Relaxed structures: B

A uniaxial stress strained pure B along [1-100]. Positive strain is tensile. The atoms and the rest of the lattice relaxed, so that the only stress is the imposed one.

B (R-3m), -3% uniaxial strain along [1-100], relaxed in PBEsol (VASP):
{"group": "C2/m", "cell": {"a": 8.196, "b": 4.927, "c": 5.003, "beta": 123.42}, "sites": [["B", "4i", 0.0128, 0, 0.6768], ["B", "4i", 0.2259, 0, 0.0753], ["B", "8j", 0.0762, 0.2928, 0.928], ["B", "8j", 0.1693, 0.1773, 0.3254]]}

B (R-3m), -1.5% uniaxial strain along [1-100], relaxed in PBEsol (VASP):
{"group": "C2/m", "cell": {"a": 8.323, "b": 4.899, "c": 5.016, "beta": 123.72}, "sites": [["B", "4i", 0.0117, 0, 0.6759], ["B", "4i", 0.2237, 0, 0.074], ["B", "8j", 0.0752, 0.2946, 0.9275], ["B", "8j", 0.1685, 0.1779, 0.3251]]}

B (R-3m), +1.5% uniaxial strain along [1-100], relaxed in PBEsol (VASP):
{"group": "C2/m", "cell": {"a": 8.576, "b": 4.863, "c": 5.047, "beta": 124.38}, "sites": [["B", "4i", 0.0096, 0, 0.6741], ["B", "4i", 0.2196, 0, 0.0722], ["B", "8j", 0.0735, 0.2971, 0.9265], ["B", "8j", 0.1671, 0.1788, 0.325]]}

B (R-3m), +3% uniaxial strain along [1-100], relaxed in PBEsol (VASP):
{"group": "C2/m", "cell": {"a": 8.703, "b": 4.851, "c": 5.063, "beta": 124.74}, "sites": [["B", "4i", 0.0085, 0, 0.6732], ["B", "4i", 0.2173, 0, 0.0714], ["B", "8j", 0.0726, 0.298, 0.926], ["B", "8j", 0.1665, 0.1791, 0.3251]]}

B (R-3m), +3% uniaxial strain along [1-100], other dimensions held, relaxed in PBEsol (VASP):
{"group": "C2/m", "cell": {"a": 8.703, "b": 4.878, "c": 5.079, "beta": 124.84}, "sites": [["B", "4i", 0.0085, 0, 0.6732], ["B", "4i", 0.2177, 0, 0.072], ["B", "8j", 0.0727, 0.2972, 0.9265], ["B", "8j", 0.1667, 0.1786, 0.3252]]}
